Relaxed structures: SnSSe

Biaxial strain was applied to a sheet of SnSSe in its plane. Positive strain is tensile. Only the atoms relaxed in the strained cells.

A sheet of SnSSe, -1.2% biaxial strain in its plane, relaxed in PBEsol (VASP):
3
Lattice="3.6801 0 0 -1.84 3.1871 0 0 0 16.0733" pbc="T T F"
S 1.84 1.062 6.491
Sn 0 0 7.96
Se 0 2.125 9.585

A sheet of SnSSe, +1.2% biaxial strain in its plane, relaxed in PBEsol (VASP):
3
Lattice="3.7695 0 0 -1.8847 3.2645 0 0 0 16.0733" pbc="T T F"
S 1.885 1.088 6.522
Sn 0 0 7.961
Se 0 2.176 9.553

A sheet of SnSSe, +2.4% biaxial strain in its plane, relaxed in PBEsol (VASP):
3
Lattice="3.8142 0 0 -1.9071 3.3032 0 0 0 16.0733" pbc="T T F"
S 1.907 1.101 6.538
Sn 0 0 7.961
Se 0 2.202 9.538
